Relaxed structures: Ba5SrO6

In Ba5SrO6, one Ba atom in 10 (site 1 of 3) was replaced by Na, K or Rb. All runs used one cell of 24 atoms, in which the atoms and the lattice relaxed.

Na substituting for Ba (site 1 of 3) in Ba5SrO6 (C2/m), 1 in 10, spin-polarized, relaxed in PBEsol (VASP):
24
Lattice="-0.0196 7.661 -0.0254 2.2442 -3.8154 -6.2617 -9.9785 -1.8897 0.0315" pbc="T T T"
Sr -7.728 -3.806 -6.234
Ba -4.451 -1.877 -6.25
Sr -7.703 0.067 -6.235
O -6.697 -1.874 -4.763
O 0.103 -1.89 -4.771
O -6.732 1.949 -4.761
O 0.064 1.927 -4.764
O -3.272 -0.049 -4.606
O -3.282 3.894 -4.623
Ba -5.549 0.025 -3.163
Ba -2.235 1.927 -3.166
Ba 1.1 3.836 -3.154
Ba -5.56 3.86 -3.174
Ba -2.134 -1.904 -3.089
Ba -8.813 -1.879 -3.037
O -4.354 -1.888 -1.656
O -4.444 1.933 -1.612
O -7.832 0.043 -1.507
O -7.864 3.831 -1.518
O -1.047 3.807 -1.469
O -1.019 0.018 -1.448
Ba -3.362 -0.021 -0.009
Ba -3.345 3.864 -0.012
Na -6.871 5.786 -0.015

K substituting for Ba (site 1 of 3) in Ba5SrO6 (C2/m), 1 in 10, spin-polarized, relaxed in PBEsol (VASP):
24
Lattice="0.0083 7.7071 0.0145 2.2196 -3.863 -6.3007 -10.0137 -1.9376 -0.0053" pbc="T T T"
Sr -7.786 -3.888 -6.299
Sr -7.761 -0.001 -6.277
O -6.727 -1.937 -4.806
O 0.074 -1.912 -4.83
O 0.034 1.894 -4.79
O -6.827 1.898 -4.743
O -3.274 -0.076 -4.613
O -3.257 3.91 -4.6
Ba -5.578 -0.01 -3.19
Ba -2.228 1.912 -3.155
Ba -5.569 3.843 -3.182
Ba -8.861 -1.936 -3.091
Ba -2.166 -1.932 -3.117
Ba 1.08 3.85 -3.148
O -4.382 -1.932 -1.688
O -7.889 0.066 -1.588
O -4.467 1.909 -1.632
O -7.909 3.771 -1.565
O -1.014 0.017 -1.444
O -1.056 3.822 -1.427
Ba -3.347 -0.022 -0.017
Ba -6.717 1.921 -0.011
Ba -3.329 3.864 0.004
K -6.705 5.773 0.005

Rb substituting for Ba (site 1 of 3) in Ba5SrO6 (C2/m), 1 in 10, spin-polarized, relaxed in PBEsol (VASP):
24
Lattice="0.0051 7.7275 0.009 2.228 -3.8696 -6.3146 -10.042 -1.9384 -0.0035" pbc="T T T"
Sr 2.224 -1.947 -6.308
Sr -7.797 -0.001 -6.295
O 0.081 -1.906 -4.854
O -6.739 -1.933 -4.813
O 0.021 1.896 -4.812
O -6.876 1.908 -4.738
O -3.266 -0.09 -4.603
O -3.251 3.939 -4.592
Ba -5.59 -0.007 -3.199
Ba -2.228 1.919 -3.154
Ba -5.581 3.861 -3.193
Ba 1.073 3.861 -3.161
Ba -8.894 -1.936 -3.109
Ba -2.164 -1.935 -3.122
O -4.369 -1.931 -1.711
O -7.926 0.093 -1.612
O -4.489 1.919 -1.643
O -7.958 3.762 -1.586
O -1.008 0.025 -1.438
O -1.063 3.827 -1.422
Ba -3.344 -0.015 -0.017
Ba -6.741 1.929 -0.017
Ba -3.336 3.871 0
Rb -6.716 5.793 0.005
